Crystal record: InNbCS (R3m)

InNbCS was derived from ScNbCS (R3m; itself made from ZrN by substitution) by replacing Sc by In.

Structure relaxed by r2SCAN in the program VASP. Also run on that structure: LAK (VASP). Relaxed separately: PBEsol (VASP) and the machine-learned potential PET-OMat-S.

Computing times, on virtual CPUs of a shared server
Method | k-points | One run
r2SCAN (VASP) | 13×13×13 | not given
r2SCAN (GPAW) | 13×13×13 | 24 min on 8 CPUs
PBEsol (VASP) | 13×13×13 | not given
LAK (VASP) | 13×13×13 | not given
PET-OMat-S | n/a | under 1 s on 1 CPU
One run is the wall time to compute the 4-atom cell from scratch, at fixed geometry with those k-points, plus any analysis of its bands, orbitals and charges, which differs between methods.

The cell's proportions changed by 23% as it relaxed. The formation energy's elemental references include diamond-cubic C and the S8 molecule. In r2SCAN, the conduction edge lies off the points of symmetry and was only roughly located, which at times puts the electron mass 10% or more off. In r2SCAN, the valence edge lies off the points of symmetry and was only roughly located, which at times puts the hole mass 10% or more off.

data_InNbCS
_symmetry_space_group_name_H-M 'R3m'
_symmetry_Int_Tables_number 160
_cell_length_a 3.323
_cell_length_b 3.323
_cell_length_c 22.946
_cell_angle_alpha 90
_cell_angle_beta 90
_cell_angle_gamma 120
loop_
_atom_site_label
_atom_site_fract_x
_atom_site_fract_y
_atom_site_fract_z
C1 0 0 0.5217
S1 0 0 0.9699
In1 0 0 0.7764
Nb1 0 0 0.232

Nb has 3 C at 2.16 and 3 S at 2.52 Å; In has 3 C at 2.63 Å.

Property | Method and value
Band gap (eV) | r2SCAN gives 0.77, PBEsol gives 0.45, LAK gives 0.92
Formation energy (eV/atom) | r2SCAN gives −0.287, PBEsol gives −0.193, PET-OMat-S gives −0.120
Volume per atom (Å³) | r2SCAN gives 18.28, PBEsol gives 16.77, PET-OMat-S gives 17.84
Bulk modulus (GPa) | PET-OMat-S gives 58
Harmonic-mean electron mass (m_e) | r2SCAN gives 0.907, PBEsol gives 0.573
Harmonic-mean hole mass (m_e) | r2SCAN gives 0.24

In r2SCAN the gap is indirect; the valence edge is mainly S p and Nb d; the conduction edge is mainly Nb d.

At 0 K, PET-OMat-S finds no imaginary vibration in a supercell of 64 atoms.